Relaxed structures: YScIn2N4

In YScIn2N4, one In atom in 8 (site 1 of 2) was replaced by Si, Sn or Hg. All runs used one cell of 32 atoms, in which the atoms and the lattice relaxed.

YScIn2N4 (P4mm), relaxed in r2SCAN+rVV10 (our DFT code):
{"group": "P4mm", "cell": {"a": 3.326, "c": 9.247}, "sites": [["In", "1a", 0, 0, 0.4931], ["In", "1b", 0.5, 0.5, 0.2461], ["N", "1a", 0, 0, 0.2481], ["N", "1a", 0, 0, 0.7614], ["N", "1b", 0.5, 0.5, 0.0033], ["N", "1b", 0.5, 0.5, 0.4913], ["Sc", "1a", 0, 0, 0.0065], ["Y", "1b", 0.5, 0.5, 0.7502]]}

Si substituting for In (site 1 of 2) in YScIn2N4 (P4mm), 1 in 8, relaxed in r2SCAN (our DFT code):
{"group": "I4mm", "cell": {"a": 6.627, "c": 18.533}, "sites": [["In", "2a", 0, 0, 0.7501], ["In", "4b", 0, 0.5, 0.2529], ["In", "8c", 0.2497, 0.2497, 0.877], ["N", "2a", 0, 0, 0.1083], ["N", "2a", 0, 0, 0.3704], ["N", "2a", 0, 0, 0.6316], ["N", "2a", 0, 0, 0.8664], ["N", "4b", 0, 0.5, 0.1193], ["N", "4b", 0, 0.5, 0.3753], ["N", "8c", 0.2098, 0.2098, 0.2553], ["N", "8c", 0.2465, 0.2465, 0.4974], ["Sc", "2a", 0, 0, 0.493], ["Sc", "2a", 0, 0, 0.9985], ["Sc", "4b", 0, 0.5, 0.4978], ["Si", "2a", 0, 0, 0.2714], ["Y", "8c", 0.245, 0.245, 0.1252]]}

Si substituting for In (site 1 of 2) in YScIn2N4 (P4mm), 1 in 8, relaxed in PBEsol (our DFT code):
{"group": "I4mm", "cell": {"a": 6.597, "c": 18.426}, "sites": [["In", "2a", 0, 0, 0.7495], ["In", "4b", 0, 0.5, 0.2524], ["In", "8c", 0.2498, 0.2498, 0.8774], ["N", "2a", 0, 0, 0.109], ["N", "2a", 0, 0, 0.3708], ["N", "2a", 0, 0, 0.6299], ["N", "2a", 0, 0, 0.8664], ["N", "4b", 0, 0.5, 0.1182], ["N", "4b", 0, 0.5, 0.3753], ["N", "8c", 0.2095, 0.2095, 0.2549], ["N", "8c", 0.2469, 0.2469, 0.4982], ["Sc", "2a", 0, 0, 0.4938], ["Sc", "2a", 0, 0, 0.9989], ["Sc", "4b", 0, 0.5, 0.4984], ["Si", "2a", 0, 0, 0.2703], ["Y", "8c", 0.2453, 0.2453, 0.1252]]}

Si substituting for In (site 1 of 2) in YScIn2N4 (P4mm), 1 in 8, relaxed in r2SCAN+rVV10 (our DFT code):
{"group": "I4mm", "cell": {"a": 6.61, "c": 18.482}, "sites": [["In", "2a", 0, 0, 0.7499], ["In", "4b", 0, 0.5, 0.2527], ["In", "8c", 0.2497, 0.2497, 0.877], ["N", "2a", 0, 0, 0.1086], ["N", "2a", 0, 0, 0.3703], ["N", "2a", 0, 0, 0.6304], ["N", "2a", 0, 0, 0.8666], ["N", "4b", 0, 0.5, 0.1195], ["N", "4b", 0, 0.5, 0.3753], ["N", "8c", 0.2104, 0.2104, 0.2552], ["N", "8c", 0.2467, 0.2467, 0.4975], ["Sc", "2a", 0, 0, 0.494], ["Sc", "2a", 0, 0, 0.9984], ["Sc", "4b", 0, 0.5, 0.4978], ["Si", "2a", 0, 0, 0.2711], ["Y", "8c", 0.245, 0.245, 0.1253]]}

Si substituting for In (site 1 of 2) in YScIn2N4 (P4mm), 1 in 8, relaxed in HSE06 (VASP):
{"group": "I4mm", "cell": {"a": 6.606, "c": 18.486}, "sites": [["In", "2a", 0, 0, 0.7501], ["In", "4b", 0, 0.5, 0.2526], ["In", "8c", 0.2498, 0.2498, 0.8767], ["N", "2a", 0, 0, 0.1088], ["N", "2a", 0, 0, 0.3703], ["N", "2a", 0, 0, 0.6323], ["N", "2a", 0, 0, 0.8662], ["N", "4b", 0, 0.5, 0.1201], ["N", "4b", 0, 0.5, 0.3753], ["N", "8c", 0.21, 0.21, 0.2552], ["N", "8c", 0.2464, 0.2464, 0.4974], ["Sc", "2a", 0, 0, 0.4931], ["Sc", "2a", 0, 0, 0.9985], ["Sc", "4b", 0, 0.5, 0.4976], ["Si", "2a", 0, 0, 0.271], ["Y", "8c", 0.245, 0.245, 0.1253]]}

Sn substituting for In (site 1 of 2) in YScIn2N4 (P4mm), 1 in 8, relaxed in r2SCAN (our DFT code):
{"group": "I4mm", "cell": {"a": 6.685, "c": 18.467}, "sites": [["In", "2a", 0, 0, 0.7522], ["In", "4b", 0, 0.5, 0.2527], ["In", "8c", 0.2491, 0.2491, 0.8779], ["N", "2a", 0, 0, 0.1201], ["N", "2a", 0, 0, 0.3741], ["N", "2a", 0, 0, 0.6202], ["N", "2a", 0, 0, 0.8741], ["N", "4b", 0, 0.5, 0.1206], ["N", "4b", 0, 0.5, 0.3753], ["N", "8c", 0.2419, 0.2419, 0.2548], ["N", "8c", 0.25, 0.25, 0.4983], ["Sc", "2a", 0, 0, 0.4972], ["Sc", "2a", 0, 0, 0.9976], ["Sc", "4b", 0, 0.5, 0.4971], ["Sn", "2a", 0, 0, 0.2547], ["Y", "8c", 0.25, 0.25, 0.1237]]}

Sn substituting for In (site 1 of 2) in YScIn2N4 (P4mm), 1 in 8, relaxed in PBEsol (our DFT code):
{"group": "I4mm", "cell": {"a": 6.653, "c": 18.391}, "sites": [["In", "2a", 0, 0, 0.752], ["In", "4b", 0, 0.5, 0.2524], ["In", "8c", 0.2491, 0.2491, 0.8783], ["N", "2a", 0, 0, 0.1194], ["N", "2a", 0, 0, 0.3743], ["N", "2a", 0, 0, 0.6191], ["N", "2a", 0, 0, 0.8741], ["N", "4b", 0, 0.5, 0.1192], ["N", "4b", 0, 0.5, 0.3754], ["N", "8c", 0.2424, 0.2424, 0.2544], ["N", "8c", 0.2499, 0.2499, 0.999], ["Sc", "2a", 0, 0, 0.4977], ["Sc", "2a", 0, 0, 0.9981], ["Sc", "4b", 0, 0.5, 0.4978], ["Sn", "2a", 0, 0, 0.2543], ["Y", "8c", 0.2499, 0.2499, 0.6236]]}

Sn substituting for In (site 1 of 2) in YScIn2N4 (P4mm), 1 in 8, relaxed in r2SCAN+rVV10 (our DFT code):
{"group": "I4mm", "cell": {"a": 6.667, "c": 18.427}, "sites": [["In", "2a", 0, 0, 0.7521], ["In", "4b", 0, 0.5, 0.2525], ["In", "8c", 0.2492, 0.2492, 0.8778], ["N", "2a", 0, 0, 0.1206], ["N", "2a", 0, 0, 0.374], ["N", "2a", 0, 0, 0.6203], ["N", "2a", 0, 0, 0.8741], ["N", "4b", 0, 0.5, 0.1206], ["N", "4b", 0, 0.5, 0.3753], ["N", "8c", 0.2422, 0.2422, 0.2547], ["N", "8c", 0.25, 0.25, 0.9984], ["Sc", "2a", 0, 0, 0.4971], ["Sc", "2a", 0, 0, 0.9975], ["Sc", "4b", 0, 0.5, 0.4972], ["Sn", "2a", 0, 0, 0.2544], ["Y", "8c", 0.25, 0.25, 0.6238]]}

Sn substituting for In (site 1 of 2) in YScIn2N4 (P4mm), 1 in 8, relaxed in HSE06 (VASP):
{"group": "I4mm", "cell": {"a": 6.664, "c": 18.416}, "sites": [["In", "2a", 0, 0, 0.752], ["In", "4b", 0, 0.5, 0.2523], ["In", "8c", 0.2492, 0.2492, 0.8776], ["N", "2a", 0, 0, 0.1213], ["N", "2a", 0, 0, 0.3741], ["N", "2a", 0, 0, 0.621], ["N", "2a", 0, 0, 0.8741], ["N", "4b", 0, 0.5, 0.1213], ["N", "4b", 0, 0.5, 0.3752], ["N", "8c", 0.2415, 0.2415, 0.2546], ["N", "8c", 0.25, 0.25, 0.9983], ["Sc", "2a", 0, 0, 0.497], ["Sc", "2a", 0, 0, 0.9974], ["Sc", "4b", 0, 0.5, 0.497], ["Sn", "2a", 0, 0, 0.2543], ["Y", "8c", 0.25, 0.25, 0.1238]]}

Hg substituting for In (site 1 of 2) in YScIn2N4 (P4mm), 1 in 8, spin-polarized, relaxed in r2SCAN (our DFT code):
{"group": "I4mm", "cell": {"a": 6.687, "c": 18.577}, "sites": [["Hg", "2a", 0, 0, 0.2482], ["In", "2a", 0, 0, 0.7557], ["In", "4b", 0, 0.5, 0.254], ["In", "8c", 0.2493, 0.2493, 0.3772], ["N", "2a", 0, 0, 0.115], ["N", "2a", 0, 0, 0.3762], ["N", "2a", 0, 0, 0.6154], ["N", "2a", 0, 0, 0.8787], ["N", "4b", 0, 0.5, 0.1203], ["N", "4b", 0, 0.5, 0.3762], ["N", "8c", 0.2389, 0.2389, 0.7549], ["N", "8c", 0.2493, 0.2493, 0.4983], ["Sc", "2a", 0, 0, 0.4987], ["Sc", "2a", 0, 0, 0.9962], ["Sc", "4b", 0, 0.5, 0.4966], ["Y", "8c", 0.2499, 0.2499, 0.6251]]}

Hg substituting for In (site 1 of 2) in YScIn2N4 (P4mm), 1 in 8, spin-polarized, relaxed in PBEsol (our DFT code) (doubtful):
{"group": "I4mm", "cell": {"a": 6.647, "c": 18.507}, "sites": [["Hg", "2a", 0, 0, 0.2477], ["In", "2a", 0, 0, 0.7549], ["In", "4b", 0, 0.5, 0.2538], ["In", "8c", 0.249, 0.249, 0.3775], ["N", "2a", 0, 0, 0.1139], ["N", "2a", 0, 0, 0.377], ["N", "2a", 0, 0, 0.6155], ["N", "2a", 0, 0, 0.8783], ["N", "4b", 0, 0.5, 0.1191], ["N", "4b", 0, 0.5, 0.3763], ["N", "8c", 0.2403, 0.2403, 0.7546], ["N", "8c", 0.2494, 0.2494, 0.4989], ["Sc", "2a", 0, 0, 0.4988], ["Sc", "2a", 0, 0, 0.9969], ["Sc", "4b", 0, 0.5, 0.4973], ["Y", "8c", 0.2498, 0.2498, 0.1251]]}

Hg substituting for In (site 1 of 2) in YScIn2N4 (P4mm), 1 in 8, spin-polarized, relaxed in r2SCAN+rVV10 (our DFT code):
{"group": "I4mm", "cell": {"a": 6.667, "c": 18.532}, "sites": [["Hg", "2a", 0, 0, 0.248], ["In", "2a", 0, 0, 0.7553], ["In", "4b", 0, 0.5, 0.2539], ["In", "8c", 0.2493, 0.2493, 0.3771], ["N", "2a", 0, 0, 0.1149], ["N", "2a", 0, 0, 0.3762], ["N", "2a", 0, 0, 0.6158], ["N", "2a", 0, 0, 0.8785], ["N", "4b", 0, 0.5, 0.1204], ["N", "4b", 0, 0.5, 0.3762], ["N", "8c", 0.2393, 0.2393, 0.7548], ["N", "8c", 0.2493, 0.2493, 0.4984], ["Sc", "2a", 0, 0, 0.4987], ["Sc", "2a", 0, 0, 0.9962], ["Sc", "4b", 0, 0.5, 0.4966], ["Y", "8c", 0.25, 0.25, 0.6253]]}
